Monoclinic Ca2RuCu3O6 from first principles

Ca2RuCu3O6 was modelled from Ca2RuAg3O6 (C2/m) by replacing Ag by Cu.

Method
Structure relaxed by r2SCAN in the program VASP. Also run on that structure: the hybrid HSE06 (VASP). Relaxed separately: PBEsol (Quantum ESPRESSO) and the machine-learned potential MACE-MPA-0.

Computing times, on virtual CPUs of a shared Intel Xeon server
Method | k-points | One run
r2SCAN (VASP) | 7×7×5 | not given
PBEsol (Quantum ESPRESSO) | 7×7×5 | 5 min on 16 CPUs
HSE06 (VASP) | 4×4×3 | not given
MACE-MPA-0 | n/a | under 1 s on 1 CPU
PBEsol+DMFT (w2dynamics) | 8×8×6 | not given
One run is the wall time to compute the 12-atom cell from scratch, at fixed geometry with those k-points, plus any analysis of its bands, orbitals and charges, which differs between methods. DMFT's k-points and times are for primitive cells, which can have fewer atoms, and one run covers its bands and all the iterations of its loop.

The density of states is a broadened average over interpolated bands, and can be 20% or more from the value at the Fermi level itself. The spins were started parallel, and another order may lie lower.

Structure
The crystal is monoclinic (C2/m). Its primitive cell in extended XYZ format, in Å:
12
Lattice="2.8882 -5.0516 -0.0127 2.8882 5.0516 -0.0127 -1.9945 0 5.7412" pbc="T T T"
O 0.213 0 1.797
O 3.569 0 3.919
O 2.713 -1.447 1.787
O 1.069 1.447 3.929
O 1.069 -1.447 3.929
O 2.713 1.447 1.787
Ca 1.891 -3.363 2.858
Ca 1.891 3.363 2.858
Ru 1.891 0 2.858
Cu 0 0 0
Cu 2.888 -1.352 -0.013
Cu 2.888 1.352 -0.013

Properties
Property | Method and value
Band gap (eV) | r2SCAN gives 0.19, HSE06 gives 1.06, PBEsol gives 0.00
Formation energy (eV/atom) | r2SCAN gives −1.686, PBEsol gives −1.518, MACE-MPA-0 gives −1.605
Spin moment per atom (μB) | r2SCAN gives 0.25, HSE06 gives 0.25, PBEsol gives 0.22
Volume per atom (Å³) | r2SCAN gives 13.94, PBEsol gives 13.55, MACE-MPA-0 gives 14.17
Bulk modulus (GPa) | MACE-MPA-0 gives 89
Density of states within 0.4 eV of E_F (states/eV per atom) | PBEsol gives 0.43

The r2SCAN gap is so narrow that the bands may be crossed or inverted. Dynamical mean-field theory (PBEsol+DMFT in w2dynamics; U = 4.8 eV and J = 0.62 eV on Ru d; a static U of 8 eV on O p) describes the paramagnet at 600 K. Such results depend on U and J, and a gap is typically 0.6 eV off. The paramagnet is an insulator, whose states are 7% Ru d just below the gap and 76% just above. It has a gap of about 0.7 eV and unscreened d moments of up to 2.5 μB.

Stability
At 0 K, MACE-MPA-0 finds no imaginary vibration at the zone centre.